Computed properties of Sc4SbTeS2 (P2/m)

Sc4SbTeS2 was built from Sc4SbTeSe2 (P2/m) by replacing Se by S.

How was it computed?
We optimised the atoms and lattice with plane-wave r2SCAN in our DFT code, keeping the symmetry. For comparison we relaxed it with the hybrid HSE06 (our DFT code) and PBEsol (our DFT code).

Computing times, on virtual CPUs of a shared AMD EPYC server
Method | k-points | One run
r2SCAN (our DFT code) | 5×9×5 | 72 s on 1 CPU
PBEsol (our DFT code) | 5×9×5 | 32 s on 1 CPU
LAK (VASP) | 5×9×5 | not given
r2SCAN-L (VASP) | 5×9×5 | not given
HSE06 (our DFT code) | 4×7×4 | 72 s on 2 CPUs
One run is the wall time to compute the 8-atom cell from scratch, at fixed geometry with those k-points, plus any analysis of its bands, orbitals and charges, which differs between methods.

The formation energy's elemental references include the S8 molecule. HSE06 tends to make a metal's bands too wide and its moments too large, so a GGA is often nearer to measurement. The density of states is a broadened average over interpolated bands, and can be 20% or more from the value at the Fermi level itself.

What does the calculation predict?
Formation energy (eV/atom): r2SCAN gives −1.659, HSE06 gives −1.599, PBEsol gives −1.545
Volume per atom (Å³): r2SCAN gives 21.25, HSE06 gives 20.99, PBEsol gives 20.41
Bulk modulus (GPa): r2SCAN gives 84, HSE06 gives 86, PBEsol gives 88
Density of states within 0.4 eV of E_F (states/eV per atom): r2SCAN gives 0.47, HSE06 gives 0.35, PBEsol gives 0.46
Shear modulus (GPa): r2SCAN gives 53, HSE06 gives 55, PBEsol gives 53
Debye temperature from elasticity (K): r2SCAN gives 396, HSE06 gives 403, PBEsol gives 393

It has no band gap in r2SCAN, and the states at the Fermi level are mainly Sc d. It has none in HSE06 either.

What is known of its stability?
At 0 K, PBEsol finds no imaginary vibration at the zone centre.

Where are the atoms?
The crystal is monoclinic, P2/m (No. 10), with a = 6.724 Å, b = 3.874 Å, c = 6.899 Å, β = 108.9°. Its sites are Sc 2m (0.228, 0, 0.706), 2n (0.255, 1/2, 0.287); S 1f (0, 1/2, 1/2), 1g (1/2, 0, 1/2); Sb 1a (0, 0, 0); Te 1e (1/2, 1/2, 0).